Relaxed structures: Ni23AsSi8

A second As atom was put on Ni sites at different distances from the first, in As-doped Ni3Si. All runs used one cell of 32 atoms, in which the atoms and the lattice relaxed.

Ni23AsSi8 (P4/mmm), relaxed in r2SCAN:
{"group": "P4/mmm", "cell": {"a": 7.013, "c": 6.881}, "sites": [["As", "1a", 0, 0, 0], ["Ni", "1b", 0, 0, 0.5], ["Ni", "1c", 0.5, 0.5, 0], ["Ni", "1d", 0.5, 0.5, 0.5], ["Ni", "2e", 0, 0.5, 0.5], ["Ni", "2f", 0, 0.5, 0], ["Ni", "8s", 0, 0.2495, 0.2429], ["Ni", "8t", 0.2494, 0.5, 0.2544], ["Si", "4j", 0.2677, 0.2677, 0], ["Si", "4k", 0.2478, 0.2478, 0.5]]}

Ni23AsSi8 (P4/mmm), relaxed in PBEsol:
{"group": "P4/mmm", "cell": {"a": 7.004, "c": 6.876}, "sites": [["As", "1a", 0, 0, 0], ["Ni", "1b", 0, 0, 0.5], ["Ni", "1c", 0.5, 0.5, 0], ["Ni", "1d", 0.5, 0.5, 0.5], ["Ni", "2e", 0, 0.5, 0.5], ["Ni", "2f", 0, 0.5, 0], ["Ni", "8s", 0, 0.2496, 0.2433], ["Ni", "8t", 0.2493, 0.5, 0.2543], ["Si", "4j", 0.2674, 0.2674, 0], ["Si", "4k", 0.2479, 0.2479, 0.5]]}

Ni11AsSi4 (Amm2), close pair, relaxed in r2SCAN:
{"group": "Amm2", "cell": {"a": 7.072, "b": 10.034, "c": 9.773}, "sites": [["As", "4e", 0.5, 0.1468, 0.879], ["Ni", "4c", 0.2513, 0, 0.2497], ["Ni", "4c", 0.2548, 0, 0.7608], ["Ni", "4d", 0, 0.1209, 0.6259], ["Ni", "4d", 0, 0.1213, 0.3762], ["Ni", "4d", 0, 0.1259, 0.1228], ["Ni", "4d", 0, 0.1284, 0.8729], ["Ni", "4e", 0.5, 0.1214, 0.3733], ["Ni", "4e", 0.5, 0.1223, 0.1175], ["Ni", "4e", 0.5, 0.1284, 0.6326], ["Ni", "8f", 0.2469, 0.2451, 0.498], ["Si", "4c", 0.2251, 0, 0.0081], ["Si", "4c", 0.2527, 0, 0.5034], ["Si", "8f", 0.23, 0.2399, 0.2411]]}

Ni11AsSi4 (started in Amm2), close pair, relaxed in PBEsol:
{"group": "Pm", "cell": {"a": 6.991, "b": 7.066, "c": 6.991, "beta": 91.31}, "sites": [["As", "1b", 0.2659, 0.5, 0.9761], ["As", "1b", 0.9761, 0.5, 0.2657], ["Ni", "1a", 0.0029, 0, 0.751], ["Ni", "1a", 0.2533, 0, 0.4952], ["Ni", "1a", 0.2554, 0, 0.9988], ["Ni", "1a", 0.4952, 0, 0.2533], ["Ni", "1a", 0.5022, 0, 0.7453], ["Ni", "1a", 0.7453, 0, 0.5022], ["Ni", "1a", 0.7511, 0, 0.0029], ["Ni", "1a", 0.9988, 0, 0.2554], ["Ni", "1b", 0.0043, 0.5, 0.7594], ["Ni", "1b", 0.2399, 0.5, 0.4962], ["Ni", "1b", 0.4962, 0.5, 0.2401], ["Ni", "1b", 0.5048, 0.5, 0.7486], ["Ni", "1b", 0.7488, 0.5, 0.5048], ["Ni", "1b", 0.7592, 0.5, 0.0042], ["Ni", "2c", 0.24, 0.2542, 0.24], ["Ni", "2c", 0.2566, 0.247, 0.7474], ["Ni", "2c", 0.7474, 0.247, 0.2566], ["Ni", "2c", 0.7499, 0.2513, 0.7499], ["Si", "2c", 0.4967, 0.2528, 0.4967], ["Si", "2c", 0.5186, 0.2304, 0.9993], ["Si", "2c", 0.9918, 0.2253, 0.9918], ["Si", "2c", 0.9992, 0.2304, 0.5186]]}

Ni11AsSi4 (P4/mmm), middle pair, relaxed in r2SCAN:
{"group": "P4/mmm", "cell": {"a": 7.091, "c": 3.447}, "sites": [["As", "1a", 0, 0, 0], ["Ni", "1c", 0.5, 0.5, 0], ["Ni", "2f", 0, 0.5, 0], ["Ni", "4m", 0, 0.252, 0.5], ["Ni", "4o", 0.2486, 0.5, 0.5], ["Si", "4j", 0.2655, 0.2655, 0]]}

Ni11AsSi4 (P4/mmm), middle pair, relaxed in PBEsol:
{"group": "P4/mmm", "cell": {"a": 7.086, "c": 3.439}, "sites": [["As", "1a", 0, 0, 0], ["Ni", "1c", 0.5, 0.5, 0], ["Ni", "2f", 0, 0.5, 0], ["Ni", "4m", 0, 0.2522, 0.5], ["Ni", "4o", 0.2486, 0.5, 0.5], ["Si", "4j", 0.2653, 0.2653, 0]]}

Ni11AsSi4 (Ama2), far pair, relaxed in r2SCAN:
{"group": "Ama2", "cell": {"a": 7.136, "b": 9.787, "c": 9.887}, "sites": [["As", "4b", 0.25, 0.1261, 0.8703], ["Ni", "4a", 0, 0, 0.2576], ["Ni", "4a", 0, 0, 0.7526], ["Ni", "4b", 0.25, 0.1218, 0.3794], ["Ni", "4b", 0.25, 0.1223, 0.1209], ["Ni", "4b", 0.25, 0.1287, 0.6283], ["Ni", "4b", 0.25, 0.3678, 0.8709], ["Ni", "4b", 0.25, 0.3744, 0.6262], ["Ni", "4b", 0.25, 0.3777, 0.1211], ["Ni", "4b", 0.25, 0.3793, 0.3762], ["Ni", "8c", 0.0026, 0.2517, 0.4958], ["Si", "4a", 0, 0, 0.0213], ["Si", "4a", 0, 0, 0.5023], ["Si", "8c", 0.0216, 0.243, 0.2406]]}

Ni11AsSi4 (Ama2), far pair, relaxed in PBEsol:
{"group": "Ama2", "cell": {"a": 7.122, "b": 9.778, "c": 9.885}, "sites": [["As", "4b", 0.25, 0.3739, 0.6301], ["Ni", "4a", 0, 0, 0.2476], ["Ni", "4a", 0, 0, 0.7422], ["Ni", "4b", 0.25, 0.1211, 0.1238], ["Ni", "4b", 0.25, 0.1225, 0.3787], ["Ni", "4b", 0.25, 0.1259, 0.8734], ["Ni", "4b", 0.25, 0.1314, 0.6286], ["Ni", "4b", 0.25, 0.3718, 0.8727], ["Ni", "4b", 0.25, 0.3778, 0.121], ["Ni", "4b", 0.25, 0.3779, 0.3789], ["Ni", "8c", 0.0026, 0.2483, 0.0041], ["Si", "4a", 0, 0, 0.4977], ["Si", "4a", 0, 0, 0.9786], ["Si", "8c", 0.0214, 0.2569, 0.2594]]}
